Relaxed structures: TaSTe

Films of TaSTe with (001) faces were cut to different thicknesses. Each has the bulk's composition, and bare surfaces. The in-plane lattice was held at the bulk's, and all atoms relaxed.

TaSTe (I-4m2), relaxed in PBEsol:
{"group": "I-4m2", "cell": {"a": 7.224, "c": 10.894}, "sites": [["S", "8i", 0, 0.2621, 0.1219], ["Ta", "8i", 0, 0.2024, 0.9035], ["Te", "8i", 0, 0.2432, 0.6388]]}

The (001) surface of TaSTe (I-4m2), 5.2 Å film, relaxed in PBEsol:
12
Lattice="7.3834 0.0018 0 0.0018 7.3834 0 0 0 15.6732" pbc="T T F"
Te 0.001 2.148 5.919
Te 0.001 5.235 5.919
S 3.692 1.838 6.456
S 3.693 5.547 6.456
Ta 2.159 3.693 6.883
Ta 5.226 3.693 6.883
Ta 3.693 2.159 8.79
Ta 3.693 5.226 8.79
S 1.838 3.692 9.217
S 5.547 3.693 9.217
Te 2.148 0.001 9.754
Te 5.235 0.001 9.754

The (001) surface of TaSTe (I-4m2), 10.4 Å film, relaxed in PBEsol:
24
Lattice="7.3834 0.0018 0 0.0018 7.3834 0 0 0 20.8937" pbc="T T F"
Te 0.001 2.263 5.874
Te 7.384 5.122 5.874
S 3.693 1.818 6.527
S 3.692 5.568 6.527
Ta 2.241 3.692 6.92
Ta 5.144 3.693 6.92
Ta 3.692 2.154 8.948
Ta 3.693 5.232 8.948
Te 1.805 0.001 9.128
Te 5.581 7.384 9.128
S 1.83 3.693 9.227
S 5.556 3.692 9.227
S 0 1.863 11.667
S 0.002 5.521 11.667
Te 3.691 1.888 11.765
Te 3.694 5.497 11.765
Ta 1.539 0 11.945
Ta 5.844 0.002 11.945
Ta 0 1.451 13.974
Ta 0.002 5.932 13.974
S 1.875 0 14.367
S 5.508 0.002 14.367
Te 1.429 3.691 15.02
Te 5.956 3.694 15.02

The (001) surface of TaSTe (I-4m2), 15.7 Å film, relaxed in PBEsol:
36
Lattice="7.3834 0.0018 0 0.0018 7.3834 0 0 0 26.1143" pbc="T T F"
Te 0.001 2.263 5.801
Te 7.384 5.122 5.801
S 3.693 1.811 6.45
S 3.693 5.574 6.45
Ta 2.242 3.693 6.845
Ta 5.143 3.693 6.845
Ta 3.692 2.15 8.854
Ta 3.693 5.235 8.854
Te 1.805 0.001 9.139
Te 5.581 7.384 9.139
S 1.838 3.693 9.162
S 5.547 3.692 9.162
Te 3.691 1.824 11.682
S 7.383 1.891 11.73
S 0.002 5.494 11.73
Te 3.694 5.561 11.682
Ta 1.472 0 12.004
Ta 5.911 0.002 12.004
Ta 0 1.472 14.11
Ta 0.002 5.911 14.11
S 5.494 0.002 14.384
Te 1.824 3.691 14.433
Te 5.561 3.694 14.433
S 1.891 7.383 14.384
Te 0.001 1.805 16.975
S 3.693 1.838 16.952
S 3.692 5.547 16.952
Te 7.384 5.581 16.975
Ta 2.15 3.692 17.26
Ta 5.235 3.693 17.26
Ta 3.693 2.242 19.269
Ta 3.693 5.143 19.269
S 1.811 3.693 19.665
S 5.574 3.693 19.665
Te 2.263 0.001 20.313
Te 5.122 7.384 20.313
